Relaxed structures: HFeO2

One point defect at a time was put into HFeO2: H vacancy; Fe vacancy; H interstitial. The perfect cell has 32 atoms. Its lattice was held, and the atoms relaxed.

HFeO2 (Pnma), spin-polarized, relaxed in PBE (VASP):
{"group": "Pnma", "cell": {"a": 10.016, "b": 3.016, "c": 4.654}, "sites": [["Fe", "4c", 0.1498, 0.75, 0.5426], ["H", "4c", 0.082, 0.25, 0.0995], ["O", "4c", 0.0519, 0.25, 0.3021], ["O", "4c", 0.2025, 0.25, 0.792]]}

A neutral H vacancy in HFeO2 (Pnma), 32-atom cell, spin-polarized, relaxed in PBE (VASP):
31
Lattice="0 3.0163 4.6544 0 -3.0163 4.6544 10.0159 0 0" pbc="T T T"
O 2.969 -0.754 1.337
O 0.528 0.754 1.397
H 5.685 0.882 1.92
Fe 8.497 0.759 2.177
Fe 1.515 -0.754 2.494
H 4.255 -0.754 2.719
O 9.526 -0.754 3.272
O 7.04 0.777 3.369
O 2.091 -2.298 3.619
O 2.091 0.79 3.619
O 4.546 -0.754 3.665
O 4.447 2.262 3.897
H 9.245 -0.754 4.22
H 9.221 2.262 4.2
Fe 6.521 -0.754 4.475
Fe 6.444 2.262 4.538
Fe 3.562 -2.302 4.762
Fe 3.562 0.794 4.762
H 0.806 -2.282 5.104
H 0.806 0.774 5.104
O 5.493 -2.211 5.61
O 5.493 0.703 5.61
O 7.979 -0.754 5.668
O 7.946 2.262 5.702
O 2.963 -0.754 5.773
O 0.528 0.754 6.051
H 5.685 0.626 6.574
Fe 8.497 0.749 6.832
Fe 1.576 -0.754 7.093
O 9.512 -0.754 7.91
O 7.04 0.731 8.024

A neutral Fe vacancy in HFeO2 (Pnma), 32-atom cell, spin-polarized, relaxed in PBE (VASP):
31
Lattice="0 3.0163 4.6544 0 -3.0163 4.6544 10.0159 0 0" pbc="T T T"
O 2.933 -0.754 1.3
O 0.57 0.582 1.508
H 5.641 0.758 1.797
Fe 8.618 0.783 2.218
Fe 1.519 -0.754 2.506
H 4.254 -0.754 2.656
O 9.537 -0.754 3.349
O 7.082 0.785 3.333
O 4.621 -0.754 3.575
O 2.13 -2.043 3.689
O 2.13 0.535 3.689
O 4.226 2.262 3.674
H 9.283 -0.754 4.305
H 9.058 2.262 4.251
Fe 6.58 -0.754 4.419
Fe 6.59 2.262 4.52
Fe 3.529 -2.227 4.752
Fe 3.529 0.719 4.752
H 0.836 -2.43 5.213
H 0.836 0.922 5.213
O 5.457 -2.3 5.483
O 5.457 0.792 5.483
O 8.018 -0.754 5.661
O 3.225 -0.754 5.777
O 7.982 2.262 5.759
O 0.57 0.926 6.162
H 5.641 0.75 6.451
Fe 8.618 0.725 6.873
H 3.789 -0.754 7.423
O 9.411 -0.754 7.982
O 7.082 0.723 7.988

A neutral H interstitial in HFeO2 (Pnma), 32-atom cell, spin-polarized, relaxed in PBE (VASP):
33
Lattice="0 3.0163 4.6544 0 -3.0163 4.6544 10.0159 0 0" pbc="T T T"
O 3.012 -0.786 1.389
O 0.499 0.732 1.452
H 5.826 0.732 1.884
Fe 8.507 0.73 2.157
Fe 1.5 -0.78 2.51
H 4.174 -0.733 2.808
O 9.481 -0.777 3.275
O 7.03 0.733 3.308
O 1.992 -2.297 3.742
O 2.011 0.74 3.746
O 4.475 -0.757 3.754
H 9.166 -0.781 4.215
H 9.127 2.247 4.259
Fe 6.507 -0.767 4.481
Fe 6.543 2.253 4.475
Fe 3.537 -2.369 4.784
Fe 3.542 0.781 4.805
H 0.824 -2.231 5.172
H 0.831 0.674 5.161
O 5.527 -2.272 5.594
O 7.986 -0.77 5.641
O 5.518 0.764 5.602
O 8.006 2.246 5.626
O 2.948 -0.823 6.077
O 0.51 0.719 6.097
H 5.936 0.902 6.496
H 3.605 -0.958 6.806
Fe 8.519 0.742 6.798
Fe 1.351 -0.78 7.344
H 4.894 -0.182 7.447
O 7.013 0.756 7.933
O 9.44 -0.772 7.968
O 4.605 -0.687 8.236
